Orthorhombic Ba2Na2SeSF2 from first principles

Ba2Na2SeSF2 was modelled from BaAgSeF (P4/nmm) by replacing Ag by Na, then replacing 50% of the Se by S in an ordered pattern.

How was it computed?
Structure relaxed by HSE06 in the program VASP. Relaxed separately: r2SCAN (VASP) and the machine-learned potential PET-MAD-S 1.6.

Computing times, on virtual CPUs of a shared Intel Xeon server
Method | k-points | One run
HSE06 (VASP) | 2×2×2 | 8 min on 8 CPUs
r2SCAN (VASP) | 4×4×4 | 5.1 min on 16 CPUs
mBJ (VASP) | 4×4×4 | 20 min on 2 CPUs
Hartree-Fock (VASP) | 2×2×2 | 7.8 min on 8 CPUs
PET-MAD-S 1.6 | n/a | under 1 s on 1 CPU
One run is the wall time to compute the 16-atom cell from scratch, at fixed geometry with those k-points, plus any analysis of its bands, orbitals and charges, which differs between methods. Semilocal runs correct the energies, forces and stresses of HSE06 (VASP) for a coarse k-mesh, and a single run's time leaves them out.

The formation energy's elemental references include the S8 molecule. The HSE06 k-mesh is coarse, which can put its gap about 0.1 eV off.

What does the calculation predict?
Band gap (eV): HSE06 gives 4.04, r2SCAN gives 3.69
Formation energy (eV/atom): HSE06 gives −2.508, r2SCAN gives −2.646, PET-MAD-S 1.6 gives −2.667
Volume per atom (Å³): HSE06 gives 23.50, r2SCAN gives 23.35, PET-MAD-S 1.6 gives 23.49
Bulk modulus (GPa): PET-MAD-S 1.6 gives 40
Harmonic-mean electron mass (m_e): r2SCAN gives 0.381

In HSE06 the gap is direct in this ordered cell; the valence edge is mainly Se p and S p. Hartree-Fock typically makes a semiconductor's gap 5.9 eV too wide. Hartree-Fock in the program VASP disagrees on the band gap, giving 10.27 eV.

What is known of its stability?
At 0 K, PET-MAD-S 1.6 finds no imaginary vibration in a supercell of 64 atoms.

Where are the atoms?
{"space_group": "Imma (No. 74)", "abc_angstrom": [6.183, 6.183, 19.673], "angles": [90, 90, 90], "sites": [["F", "8f", 0.2513, 0, 0], ["S", "4e", 0, 0.25, 0.6608], ["Se", "4e", 0, 0.25, 0.1577], ["Na", "8g", 0.25, 0.0068, 0.75], ["Ba", "4e", 0, 0.25, 0.4233], ["Ba", "4e", 0, 0.75, 0.0755]]}